Crystal record: HfZrTiPtAu2Al3 (Pm)

HfZrTiPtAu2Al3 was derived from HfZr2PtAu2Al3 (Amm2) by replacing 50% of the Zr by Ti in an ordered pattern.

How was it computed?
VASP relaxed the cell in r2SCAN, with PBE PAW potentials (Al, Ti_sv, Zr_sv, Hf_pv, Pt, Au), a 450 eV cutoff, Gaussian smearing of 0.1 eV. A copy was also relaxed with PBEsol (VASP) and the machine-learned potential PET-OMAD-S.

Computing times, on virtual CPUs of a shared Intel Xeon server
Method | k-points | One run
r2SCAN (VASP) | 8×5×5 | not given
r2SCAN (GPAW) | 8×5×5 | 3.3 min on 8 CPUs
PBEsol (VASP) | 8×5×5 | not given
LAK (VASP) | 8×5×5 | not given
r2SCAN-L (VASP) | 8×5×5 | not given
PET-OMAD-S | n/a | under 1 s on 1 CPU
PBEsol+DMFT (w2dynamics) | 8×6×6 | not given
One run is the wall time to compute the 9-atom cell from scratch, at fixed geometry with those k-points, plus any analysis of its bands, orbitals and charges, which differs between methods. DMFT's k-points and times are for primitive cells, which can have fewer atoms, and one run covers its bands and all the iterations of its loop.

The density of states is a broadened average over interpolated bands, and can be 20% or more from the value at the Fermi level itself.

Where are the atoms?
The crystal is monoclinic (Pm). Its primitive cell in JSON:
{"lattice_angstrom": [[-4.0591, 0.0, 0.0], [0.0, -5.7747, 3.2976], [0.0, 5.829, 3.3909]], "species": ["Al", "Al", "Al", "Ti", "Zr", "Hf", "Pt", "Au", "Au"], "fractional": [[0.5, 0.3473, 0.3476], [0.5, 0.8366, 0.5896], [0.5, 0.5896, 0.8341], [0.0, 0.5917, 0.1832], [0.0, 0.1772, 0.5925], [0.0, 0.0034, 0.0043], [0.0, 0.597, 0.5853], [0.5, 0.2646, 0.9338], [0.5, 0.9151, 0.2521]]}

What does the calculation predict?
Formation energy (eV/atom): r2SCAN gives −0.822, PBEsol gives −0.767, PET-OMAD-S gives −0.745
Volume per atom (Å³): r2SCAN gives 17.50, PBEsol gives 17.26, PET-OMAD-S gives 17.28
Bulk modulus (GPa): PET-OMAD-S gives 141
Density of states within 0.4 eV of E_F (states/eV per atom): r2SCAN gives 0.41, PBEsol gives 0.50

It has no band gap in r2SCAN. Dynamical mean-field theory (PBEsol+DMFT in w2dynamics; U = 3.7 eV and J = 0.57 eV on Ti d) describes the paramagnet at 600 K. Such results depend on U and J. The paramagnet is a Fermi liquid. It has a mass enhancement of 1.1 and no large unscreened d moment.

What is known of its stability?
At 0 K, PET-OMAD-S finds no imaginary vibration in a supercell of 72 atoms.